Orthorhombic AgCu2Sn from first principles

The starting structure is that of Cu3Sn (P6_3/mmc), with 1/3 of the Cu replaced by Ag in one ordered arrangement.

Method
The DFT code relaxed the cell in PBEsol, with the DFT code's soft PAW datasets, plane waves to 420 eV, Gaussian smearing of 0.1 eV. A copy was also relaxed with the machine-learned potential MACE-MPA-0 and r2SCAN.

Computing times, on virtual CPUs of a shared Intel Xeon (Granite Rapids) server
Method | k-points | One run
PBEsol | 7×7×8 | 1.7 min on 1 CPU
r2SCAN | 7×7×8 | 85 s on 2 CPUs
MACE-MPA-0 | n/a | under 1 s on 1 CPU
One run is the wall time to compute the 8-atom cell from scratch, at fixed geometry with those k-points, plus any analysis of its bands, orbitals and charges, which differs between methods.

The density of states is a broadened average over interpolated bands, and can be 20% or more from the value at the Fermi level itself. PBEsol: This metal's shear constants change too much with the k-mesh or smearing to give.

Structure
data_AgCu2Sn
_symmetry_space_group_name_H-M 'Cmcm'
_symmetry_Int_Tables_number 63
_cell_length_a 5.835
_cell_length_b 9.571
_cell_length_c 4.39
_cell_angle_alpha 90
_cell_angle_beta 90
_cell_angle_gamma 90
loop_
_atom_site_label
_atom_site_fract_x
_atom_site_fract_y
_atom_site_fract_z
Cu1 0.2441 0.4171 0.25
Ag1 0 0.1473 0.25
Sn1 0 0.6628 0.25

Properties
Property | PBEsol | MACE-MPA-0 | r2SCAN
Formation energy (eV/atom) | 0.024 | 0.046 | 0.089
Volume per atom (Å³) | 15.32 | 16.13 | 15.70
Bulk modulus (GPa) | 117 | 87 | n/a
Density of states at E_F (states/eV per atom) | 0.28 | n/a | 0.27
Highest phonon at Γ (cm⁻¹) | 200 | 174 | n/a

It has no band gap in PBEsol. With 9×9×11 k-points in place of 7×7×8, PBEsol gives a density of states at E_F of 0.25 states/eV per atom.

Stability
At 0 K, PBEsol finds no imaginary vibration at the zone centre. In PBEsol it is unstable against its elements.